Hexagonal LaNiAg from first principles

LaNiAg was modelled from LaNiZn (P-62m) by replacing Zn by Ag.

PBE: plane-wave DFT (VASP), gave the structure
PET-OMat-S: machine-learned potential, relaxed for itself

Computing times, on virtual CPUs of a shared server
Method | k-points | One run
PBE (VASP) | 5×5×8 | 2.2 min on 4 CPUs
PET-OMat-S | n/a | under 1 s on 1 CPU
One run is the wall time to compute the 9-atom cell from scratch, at fixed geometry with those k-points, plus any analysis of its bands, orbitals and charges, which differs between methods.

The density of states is a broadened average over interpolated bands, and can be 20% or more from the value at the Fermi level itself. The properties listed below are for a state with no moment on Ni.

data_LaNiAg
_symmetry_space_group_name_H-M 'P-62m'
_symmetry_Int_Tables_number 189
_cell_length_a 7.394
_cell_length_b 7.394
_cell_length_c 4.037
_cell_angle_alpha 90
_cell_angle_beta 90
_cell_angle_gamma 120
loop_
_atom_site_label
_atom_site_fract_x
_atom_site_fract_y
_atom_site_fract_z
Ni1 0 0 0
Ni2 0.3333 0.6667 0.5
Ag1 0 0.2394 0.5
La1 0 0.5928 0

At 0 K, local-orbital PBE in the program CP2K finds no imaginary vibration at the zone centre.

Property | PBE | PET-OMat-S
Formation energy (eV/atom) | −0.294 | −0.292
Volume per atom (Å³) | 21.24 | 21.06
Bulk modulus (GPa) | n/a | 71
Density of states at E_F (states/eV per atom) | 0.57 | n/a
Highest phonon at Γ (cm⁻¹) | n/a | 189

It has no band gap in PBE.